Relaxed structures: GaNbO4

Films of GaNbO4 with (100) faces were cut to different thicknesses. Each has the bulk's composition, and bare surfaces. The in-plane lattice was held at the bulk's, and all atoms relaxed.

The (100) surface of GaNbO4 (I-4m2), 3.8 Å film, relaxed in PBEsol:
12
Lattice="10.0392 0 0 0 3.812 0 0 0 14.9059" pbc="T T F"
O 3.413 1.906 5.915
O 9.038 0 6.387
O 5.57 0 6.708
Ga 5.106 1.906 6.855
O 6.982 1.906 7.35
Nb 7.538 0 7.394
Nb 2.518 1.906 7.512
O 1.962 0 7.556
Ga 0.087 0 8.05
O 0.551 1.906 8.198
O 4.018 1.906 8.519
O 8.432 0 8.991

The (100) surface of GaNbO4 (I-4m2), 5.7 Å film, relaxed in PBEsol:
18
Lattice="10.0392 0 0 0 3.812 0 0 0 16.8118" pbc="T T F"
O 5.487 0 6.056
O 7.202 1.906 6.124
Ga 4.99 1.906 6.524
Nb 7.449 0 6.593
O 3.176 1.906 6.565
O 9.251 0 6.831
Ga 0.286 0 8.406
O 2.201 0 8.406
O 7.055 0 8.406
O 0.647 1.906 8.406
Nb 2.7 1.906 8.406
O 4.861 1.906 8.406
O 9.251 0 9.981
Nb 7.449 0 10.219
O 3.176 1.906 10.247
Ga 4.99 1.906 10.288
O 7.202 1.906 10.688
O 5.487 0 10.756

The (100) surface of GaNbO4 (I-4m2), 7.6 Å film, relaxed in PBEsol:
24
Lattice="10.0392 0 0 0 3.812 0 0 0 18.7177" pbc="T T F"
O 5.509 0 6.344
O 3.266 1.906 6.304
O 7.105 1.906 6.448
O 9.331 0 6.624
Ga 5.108 1.906 6.66
Nb 7.521 0 6.871
Nb 2.557 1.906 7.992
O 2.11 0 8.094
O 0.545 1.906 8.183
Ga 0.137 0 8.361
O 4.519 1.906 8.548
O 7.508 0 8.646
O 2.489 1.906 10.072
O 9.539 0 10.169
Ga 5.156 1.906 10.357
O 5.565 0 10.534
O 7.129 1.906 10.624
Nb 7.577 0 10.726
Nb 2.501 1.906 11.847
Ga 0.088 0 12.058
O 4.311 1.906 12.093
O 2.086 0 12.27
O 8.286 0 12.414
O 0.489 1.906 12.374
